Relaxed structures: BaTiO3

Hydrostatic pressure was applied to BaTiO3. The atoms and the lattice relaxed at each pressure.

BaTiO3 (P4mm), at 2 GPa, relaxed in PBEsol (VASP):
{"group": "P4mm", "cell": {"a": 3.949, "c": 3.999}, "sites": [["Ba", "1b", 0.5, 0.5, 0.5795], ["O", "1a", 0, 0, 0.5583], ["O", "2c", 0, 0.5, 0.065], ["Ti", "1a", 0, 0, 0.0923]]}

BaTiO3 (P4mm), at 4 GPa, relaxed in PBEsol (VASP):
{"group": "P4mm", "cell": {"a": 3.938, "c": 3.97}, "sites": [["Ba", "1b", 0.5, 0.5, 0.5778], ["O", "1a", 0, 0, 0.5614], ["O", "2c", 0, 0.5, 0.066], ["Ti", "1a", 0, 0, 0.0887]]}

BaTiO3 (P4mm), at 8 GPa, relaxed in PBEsol (VASP):
{"group": "P4mm", "cell": {"a": 3.917, "c": 3.924}, "sites": [["Ba", "1b", 0.5, 0.5, 0.5748], ["O", "1a", 0, 0, 0.567], ["O", "2c", 0, 0.5, 0.0685], ["Ti", "1a", 0, 0, 0.0811]]}

BaTiO3 (P4mm), at 8 GPa, relaxed in PBE (Quantum ESPRESSO):
{"group": "P4mm", "cell": {"a": 3.958, "c": 4.01}, "sites": [["Ba", "1b", 0.5, 0.5, 0.5789], ["O", "1a", 0, 0, 0.5576], ["O", "2c", 0, 0.5, 0.0651], ["Ti", "1a", 0, 0, 0.0932]]}
